Relaxed structures: HgZn5Se6

In HgZn5Se6, one Zn atom in 20 (site 1 of 5) was replaced by Al or Cu. All runs used one cell of 48 atoms, in which the atoms and the lattice relaxed.

HgZn5Se6 (P1), relaxed in r2SCAN:
48
Lattice="-0.0035 -8.0882 6.6681 0.0025 -8.0882 -6.6681 10.5772 2.0227 -0.0048" pbc="T T T"
Se 4.73 -8.088 -5.805
Se 8.217 -6.065 -5.808
Hg 1.133 -10.11 -3.383
Hg 1.133 -6.066 -3.383
Zn 8.16 -10.11 -3.338
Zn 4.786 -8.088 -3.338
Zn 8.161 -6.066 -3.338
Zn 4.786 -4.044 -3.338
Se 5.88 -10.111 -2.466
Se 9.236 -8.088 -2.463
Se 5.881 -6.067 -2.466
Se 9.237 -4.044 -2.463
Se 5.881 -2.022 -2.466
Se 2.537 -12.132 -2.429
Se 2.537 -8.088 -2.429
Se 2.538 -4.044 -2.429
Zn 5.882 -14.154 0.013
Zn 2.406 -12.132 0.003
Zn 9.346 -12.132 -0.003
Zn 5.883 -10.11 0.013
Zn 2.406 -8.088 0.003
Zn 9.346 -8.087 -0.003
Zn 5.883 -6.066 0.013
Zn 2.407 -4.044 0.003
Zn 9.346 -4.043 -0.003
Zn 5.883 -2.022 0.013
Zn 2.407 0 0.003
Zn 9.347 0.001 -0.003
Se 1.154 -14.154 0.649
Se 1.154 -10.11 0.649
Se 1.154 -6.066 0.649
Se 1.155 -2.022 0.649
Se 4.726 -12.132 0.863
Se 8.214 -10.11 0.86
Se 4.726 -8.088 0.863
Se 8.214 -6.065 0.86
Se 4.727 -4.044 0.863
Se 8.214 -2.021 0.86
Hg 1.13 -10.11 3.285
Zn 8.157 -10.11 3.33
Zn 4.782 -8.088 3.33
Hg 1.13 -6.066 3.285
Zn 8.158 -6.066 3.33
Zn 4.783 -4.044 3.33
Se 2.534 -8.088 4.239
Se 9.233 -8.088 4.205
Se 5.878 -6.067 4.202
Se 9.234 -4.044 4.205

HgZn5Se6 (P1), relaxed in PBEsol:
48
Lattice="-0.0028 -8.0427 6.6254 0.0012 -8.0426 -6.6253 10.5078 2.0117 -0.0032" pbc="T T T"
Se 4.698 -8.042 -5.769
Se 8.162 -6.031 -5.772
Hg 1.128 -10.053 -3.358
Hg 1.128 -6.032 -3.358
Zn 8.108 -10.052 -3.317
Zn 4.754 -8.043 -3.318
Zn 8.108 -6.031 -3.317
Zn 4.754 -4.022 -3.318
Se 5.839 -10.054 -2.45
Se 5.84 -6.033 -2.45
Se 5.84 -2.011 -2.45
Se 2.515 -12.064 -2.414
Se 2.516 -8.042 -2.414
Se 9.179 -8.042 -2.449
Se 2.516 -4.021 -2.414
Se 9.179 -4.02 -2.449
Zn 5.843 -14.074 0.014
Zn 2.388 -12.063 0.008
Zn 9.284 -12.063 -0.002
Zn 5.843 -10.053 0.014
Zn 2.389 -8.042 0.008
Zn 9.284 -8.041 -0.003
Zn 5.844 -6.031 0.014
Zn 2.389 -4.021 0.008
Zn 9.284 -4.02 -0.003
Zn 5.844 -2.01 0.013
Zn 2.39 0.001 0.008
Zn 9.285 0.001 -0.003
Se 1.145 -14.074 0.65
Se 1.145 -10.053 0.65
Se 1.146 -6.031 0.65
Se 1.146 -2.01 0.65
Se 4.695 -12.063 0.856
Se 8.159 -10.052 0.853
Se 4.696 -8.042 0.856
Se 8.16 -6.031 0.853
Se 4.696 -4.021 0.856
Se 8.16 -2.009 0.853
Hg 1.126 -10.053 3.268
Zn 8.106 -10.052 3.308
Zn 4.752 -8.043 3.308
Hg 1.126 -6.032 3.268
Zn 8.106 -6.031 3.308
Zn 4.752 -4.022 3.308
Se 2.514 -8.042 4.212
Se 9.177 -8.042 4.176
Se 5.838 -6.033 4.175
Se 9.177 -4.02 4.176

Al substituting for Zn (site 1 of 5) in HgZn5Se6 (P1), 1 in 20, relaxed in r2SCAN:
48
Lattice="-0.0004 -8.1212 6.6696 0.0013 -8.1207 -6.669 10.6342 2.0296 -0.0014" pbc="T T T"
Se 4.754 -8.12 -5.809
Se 8.257 -6.083 -5.784
Hg 1.211 -10.156 -3.427
Hg 1.144 -6.097 -3.384
Zn 8.18 -10.178 -3.308
Zn 4.808 -8.115 -3.34
Zn 8.189 -6.065 -3.308
Zn 4.82 -4.058 -3.337
Se 5.898 -10.151 -2.472
Se 5.91 -6.092 -2.47
Se 9.283 -4.047 -2.47
Se 5.911 -2.032 -2.465
Se 2.568 -12.197 -2.431
Se 2.564 -8.11 -2.431
Se 9.281 -8.123 -2.421
Se 2.575 -4.085 -2.448
Zn 5.914 -14.212 0.023
Zn 2.419 -12.207 -0.012
Zn 9.425 -12.214 -0.012
Zn 5.876 -10.136 -0.005
Zn 2.398 -8.092 -0.014
Al 9.401 -8.121 -0.006
Zn 5.87 -6.108 0.001
Zn 2.436 -4.059 -0.015
Zn 9.421 -4.027 -0.013
Zn 5.919 -2.028 0.026
Zn 2.428 -0.001 -0.015
Zn 9.389 0.002 0.022
Se 1.165 -14.219 0.639
Se 1.106 -10.152 0.643
Se 1.159 -6.076 0.639
Se 1.161 -2.031 0.6
Se 8.276 -10.118 0.845
Se 8.276 -6.125 0.844
Se 4.753 -12.169 0.86
Se 4.727 -8.128 0.869
Se 4.766 -4.066 0.865
Se 8.258 -2.033 0.887
Zn 4.819 -8.121 3.346
Hg 1.142 -6.085 3.286
Zn 4.812 -4.073 3.339
Hg 1.144 -10.156 3.382
Zn 8.196 -10.135 3.372
Zn 8.202 -6.107 3.371
Se 2.568 -8.1 4.223
Se 9.264 -8.122 4.226
Se 5.918 -6.093 4.202
Se 9.281 -4.071 4.2

Al substituting for Zn (site 1 of 5) in HgZn5Se6 (P1), 1 in 20, relaxed in PBEsol:
48
Lattice="-0.0007 -8.0827 6.6201 0 -8.0825 -6.6199 10.5631 2.0211 -0.0005" pbc="T T T"
Se 4.722 -8.082 -5.77
Se 8.201 -6.055 -5.746
Hg 1.201 -10.106 -3.385
Hg 1.134 -6.063 -3.357
Zn 8.127 -10.129 -3.285
Zn 4.775 -8.079 -3.318
Zn 8.132 -6.036 -3.286
Zn 4.786 -4.037 -3.312
Se 5.855 -10.101 -2.454
Se 5.863 -6.064 -2.451
Se 9.225 -4.028 -2.456
Se 2.54 -12.137 -2.42
Se 2.536 -8.071 -2.42
Se 9.233 -8.083 -2.426
Se 2.546 -4.058 -2.432
Se 5.868 -2.022 -2.447
Zn 5.875 -14.145 0.024
Zn 2.405 -12.152 -0.007
Zn 9.358 -12.155 -0.011
Zn 5.839 -10.088 0
Zn 2.385 -8.052 -0.008
Al 9.338 -8.082 -0.001
Zn 5.835 -6.078 0.005
Zn 2.416 -4.037 -0.006
Zn 9.354 -4.008 -0.011
Zn 5.882 -2.018 0.026
Zn 2.408 -0.004 -0.006
Zn 9.325 0.003 0.026
Se 1.156 -14.153 0.636
Se 1.117 -10.105 0.648
Se 1.152 -6.047 0.637
Se 1.151 -2.021 0.615
Se 8.214 -10.084 0.841
Se 8.214 -6.081 0.84
Se 4.723 -12.113 0.851
Se 4.698 -8.089 0.862
Se 4.735 -4.045 0.855
Se 8.204 -2.022 0.875
Hg 1.134 -10.107 3.345
Zn 8.143 -10.088 3.346
Zn 4.784 -8.084 3.321
Hg 1.134 -6.06 3.264
Zn 8.146 -6.076 3.346
Zn 4.781 -4.051 3.312
Se 2.539 -8.068 4.189
Se 9.213 -8.083 4.19
Se 5.871 -6.064 4.171
Se 9.224 -4.051 4.164

Cu substituting for Zn (site 1 of 5) in HgZn5Se6 (P1), 1 in 20, relaxed in r2SCAN:
48
Lattice="-0.0041 -8.0533 6.6644 0.0036 -8.053 -6.6641 10.5704 2.0136 -0.0062" pbc="T T T"
Se 4.726 -8.052 -5.797
Se 8.217 -6.04 -5.808
Hg 1.062 -10.066 -3.375
Hg 1.129 -6.048 -3.378
Zn 8.17 -10.044 -3.339
Zn 4.788 -8.057 -3.328
Zn 8.167 -6.062 -3.339
Zn 4.786 -4.03 -3.333
Se 5.888 -10.068 -2.456
Se 5.883 -6.041 -2.457
Se 9.231 -4.031 -2.46
Se 5.885 -2.013 -2.462
Se 2.534 -12.064 -2.428
Se 2.534 -8.069 -2.428
Se 9.219 -8.052 -2.409
Se 2.531 -4.019 -2.427
Zn 5.882 -14.09 0.018
Zn 2.403 -12.052 0.01
Zn 9.327 -12.051 0.006
Zn 5.912 -10.067 0.032
Zn 2.408 -8.081 0.011
Cu 9.326 -8.052 0.001
Zn 5.908 -6.04 0.029
Zn 9.326 -4.055 0.006
Zn 2.405 -4.032 0.006
Zn 5.883 -2.014 0.016
Zn 2.405 0.006 0.007
Zn 9.345 0 -0.024
Se 1.106 -10.066 0.611
Se 1.151 -14.083 0.651
Se 1.152 -6.051 0.65
Se 1.154 -2.013 0.652
Se 4.722 -12.078 0.868
Se 8.225 -10.034 0.852
Se 4.726 -8.054 0.866
Se 8.222 -6.072 0.851
Se 4.72 -4.027 0.865
Se 8.213 -2.013 0.857
Hg 1.133 -10.066 3.208
Zn 8.155 -10.069 3.298
Zn 4.78 -8.052 3.328
Hg 1.126 -6.033 3.285
Zn 8.155 -6.036 3.297
Zn 4.783 -4.022 3.329
Se 2.528 -8.06 4.239
Se 9.241 -8.052 4.19
Se 5.879 -6.039 4.203
Se 9.229 -4.023 4.204

Cu substituting for Zn (site 1 of 5) in HgZn5Se6 (P1), 1 in 20, relaxed in PBEsol:
48
Lattice="-0.0032 -8.0041 6.621 0.0018 -8.0039 -6.6207 10.5007 2.0019 -0.0041" pbc="T T T"
Se 4.692 -8.002 -5.759
Se 8.16 -6.003 -5.77
Hg 1.056 -10.005 -3.355
Hg 1.124 -6.012 -3.353
Zn 8.12 -9.978 -3.317
Zn 4.755 -8.008 -3.306
Zn 8.117 -6.029 -3.317
Zn 4.755 -4.006 -3.311
Se 2.512 -11.988 -2.41
Se 5.849 -10.006 -2.438
Se 2.512 -8.022 -2.409
Se 9.163 -8.003 -2.381
Se 5.844 -6.005 -2.439
Se 2.51 -3.996 -2.411
Se 9.172 -4.007 -2.445
Se 5.845 -2.001 -2.445
Zn 5.842 -14.003 0.018
Zn 2.383 -11.973 0.018
Zn 9.26 -11.976 0.007
Zn 5.874 -10.006 0.034
Zn 2.389 -8.036 0.02
Cu 9.261 -8.003 0.002
Zn 5.871 -6.002 0.031
Zn 2.387 -4.009 0.011
Zn 9.26 -4.031 0.008
Zn 5.844 -2.001 0.017
Zn 2.388 0.008 0.012
Zn 9.28 0.001 -0.027
Se 1.082 -10.003 0.608
Se 1.14 -13.995 0.652
Se 1.142 -6.015 0.65
Se 1.144 -2 0.65
Se 8.176 -9.962 0.841
Se 8.173 -6.044 0.84
Se 4.69 -12.003 0.862
Se 4.695 -8.005 0.859
Se 4.689 -4.002 0.859
Se 8.159 -1.999 0.85
Hg 1.131 -10.005 3.19
Zn 8.104 -10.009 3.273
Zn 4.75 -8.003 3.305
Hg 1.123 -5.994 3.266
Zn 8.103 -5.997 3.272
Zn 4.752 -3.997 3.308
Se 2.508 -8.01 4.211
Se 9.185 -8.003 4.157
Se 5.841 -6.002 4.176
Se 9.172 -3.997 4.175
